In2CuSn (P-3m1)

The starting structure is that of In (P6_3/mmc), with 1/4 of the In replaced by Cu and 1/4 of the In replaced by Sn in one ordered arrangement.

PBE: plane-wave DFT (VASP), gave the structure
SevenNet-0: machine-learned potential, relaxed for itself

Computing times, on virtual CPUs of a shared server
Method | k-points | One run
PBE (VASP) | 12×12×4 | 4.6 min on 1 CPU
SevenNet-0 | n/a | under 1 s on 1 CPU
One run is the wall time to compute the 4-atom cell from scratch, at fixed geometry with those k-points, plus any analysis of its bands, orbitals and charges, which differs between methods.

A machine-learned potential finds that this structure, once disturbed, distorts and gains at least 53 meV per atom. The density of states is a broadened average over interpolated bands, and can be 20% or more from the value at the Fermi level itself. The Fermi velocity is from interpolated bands, which at times puts it 10 to 20% too low.

Method | Formation energy (eV/atom) | Volume per atom (Å³) | Density of states at E_F (states/eV per atom) | Mean Fermi velocity (10⁵ m/s)
PBE | 0.124 | 23.70 | 0.43 | 8.7
SevenNet-0 | 0.079 | 23.41 | n/a | n/a

It has no band gap in PBE. With 15×15×5 k-points in place of 12×12×4, PBE gives a mean Fermi velocity of 9.6 × 10⁵ m/s.

At 0 K, SevenNet-0 finds almost no stiffness against one strain. In PBE it is unstable against its elements.

{"space_group": "P-3m1 (No. 164)", "abc_angstrom": [3.491, 3.491, 8.984], "angles": [90, 90, 120], "sites": [["Cu", "1b", 0, 0, 0.5], ["In", "2d", 0.3333, 0.6667, 0.2933], ["Sn", "1a", 0, 0, 0]]}